Relaxed structures: TlIn3Br4

In TlIn3Br4, every Tl atom was replaced by K or Cs. Each began in the structure of TlIn3Br4, and the atoms and the lattice relaxed within its symmetry.

TlIn3Br4 (Cmmm), relaxed in PBEsol (our DFT code):
{"group": "Cmmm", "cell": {"a": 9.204, "b": 13.02, "c": 4.605}, "sites": [["Br", "4h", 0.248, 0.5, 0.5], ["Br", "4i", 0, 0.251, 0], ["In", "2b", 0, 0.5, 0], ["In", "4f", 0.25, 0.25, 0.5], ["Tl", "2a", 0, 0, 0]]}

TlIn3Br4 (Cmmm), relaxed in r2SCAN+SOC (our DFT code):
{"group": "Cmmm", "cell": {"a": 9.381, "b": 13.27, "c": 4.693}, "sites": [["Br", "4h", 0.2486, 0.5, 0.5], ["Br", "4i", 0, 0.2507, 0], ["In", "2b", 0, 0.5, 0], ["In", "4f", 0.25, 0.25, 0.5], ["Tl", "2a", 0, 0, 0]]}

TlIn3Br4 (Cmmm), relaxed in rev-vdW-DF2 (CP2K):
{"group": "Cmmm", "cell": {"a": 9.391, "b": 13.281, "c": 4.696}, "sites": [["Br", "4h", 0.2484, 0.5, 0.5], ["Br", "4i", 0, 0.2508, 0], ["In", "2b", 0, 0.5, 0], ["In", "4f", 0.25, 0.25, 0.5], ["Tl", "2a", 0, 0, 0]]}

KIn3Br4 (Cmmm), relaxed in PBEsol (our DFT code):
{"group": "Cmmm", "cell": {"a": 9.228, "b": 13.025, "c": 4.602}, "sites": [["Br", "4h", 0.2485, 0, 0.5], ["Br", "4i", 0, 0.2489, 0], ["In", "2b", 0, 0.5, 0], ["In", "4f", 0.25, 0.25, 0.5], ["K", "2a", 0, 0, 0]]}

KIn3Br4 (Cmmm), relaxed in r2SCAN+SOC (our DFT code):
{"group": "Cmmm", "cell": {"a": 9.4, "b": 13.254, "c": 4.676}, "sites": [["Br", "4h", 0.2464, 0, 0.5], ["Br", "4i", 0, 0.2478, 0], ["In", "2b", 0, 0.5, 0], ["In", "4f", 0.25, 0.25, 0.5], ["K", "2a", 0, 0, 0]]}

KIn3Br4 (Cmmm), relaxed in rev-vdW-DF2 (CP2K):
{"group": "Cmmm", "cell": {"a": 9.384, "b": 13.245, "c": 4.677}, "sites": [["Br", "4h", 0.2452, 0, 0.5], ["Br", "4i", 0, 0.2473, 0], ["In", "2b", 0, 0.5, 0], ["In", "4f", 0.25, 0.25, 0.5], ["K", "2a", 0, 0, 0]]}

CsIn3Br4 (Cmmm), unstable to distortion according to a learned potential, relaxed in PBEsol (our DFT code):
{"group": "Cmmm", "cell": {"a": 9.447, "b": 13.352, "c": 4.724}, "sites": [["Br", "4h", 0.2331, 0.5, 0.5], ["Br", "4i", 0, 0.2577, 0], ["Cs", "2a", 0, 0, 0], ["In", "2b", 0, 0.5, 0], ["In", "4f", 0.25, 0.25, 0.5]]}

CsIn3Br4 (Cmmm), unstable to distortion according to a learned potential, relaxed in r2SCAN+SOC (our DFT code):
{"group": "Cmmm", "cell": {"a": 9.616, "b": 13.614, "c": 4.823}, "sites": [["Br", "4h", 0.2331, 0.5, 0.5], ["Br", "4i", 0, 0.2578, 0], ["Cs", "2a", 0, 0, 0], ["In", "2b", 0, 0.5, 0], ["In", "4f", 0.25, 0.25, 0.5]]}

CsIn3Br4 (Cmmm), unstable to distortion according to a learned potential, relaxed in rev-vdW-DF2 (CP2K):
{"group": "Cmmm", "cell": {"a": 9.616, "b": 13.615, "c": 4.823}, "sites": [["Br", "4h", 0.2337, 0.5, 0.5], ["Br", "4i", 0, 0.2576, 0], ["Cs", "2a", 0, 0, 0], ["In", "2b", 0, 0.5, 0], ["In", "4f", 0.25, 0.25, 0.5]]}

CsIn3Br4 (Cmmm), held on the lattice of TlIn3Br4, relaxed in r2SCAN (our DFT code):
{"group": "Cmmm", "cell": {"a": 9.391, "b": 13.282, "c": 4.699}, "sites": [["Br", "4h", 0.2329, 0.5, 0.5], ["Br", "4i", 0, 0.2578, 0], ["Cs", "2a", 0, 0, 0], ["In", "2b", 0, 0.5, 0], ["In", "4f", 0.25, 0.25, 0.5]]}

CsIn3Br4 (Cmmm), held on the lattice of TlIn3Br4, relaxed in PBEsol (our DFT code):
{"group": "Cmmm", "cell": {"a": 9.204, "b": 13.02, "c": 4.605}, "sites": [["Br", "4h", 0.2331, 0.5, 0.5], ["Br", "4i", 0, 0.2576, 0], ["Cs", "2a", 0, 0, 0], ["In", "2b", 0, 0.5, 0], ["In", "4f", 0.25, 0.25, 0.5]]}

CsIn3Br4 (Cmmm), held on the lattice of TlIn3Br4, relaxed in r2SCAN+SOC (our DFT code):
{"group": "Cmmm", "cell": {"a": 9.381, "b": 13.27, "c": 4.693}, "sites": [["Br", "4h", 0.2328, 0.5, 0.5], ["Br", "4i", 0, 0.2579, 0], ["Cs", "2a", 0, 0, 0], ["In", "2b", 0, 0.5, 0], ["In", "4f", 0.25, 0.25, 0.5]]}

CsIn3Br4 (Cmmm), held on the lattice of TlIn3Br4, relaxed in rev-vdW-DF2 (CP2K):
{"group": "Cmmm", "cell": {"a": 9.39, "b": 13.282, "c": 4.696}, "sites": [["Br", "4h", 0.2332, 0.5, 0.5], ["Br", "4i", 0, 0.2578, 0], ["Cs", "2a", 0, 0, 0], ["In", "2b", 0, 0.5, 0], ["In", "4f", 0.25, 0.25, 0.5]]}
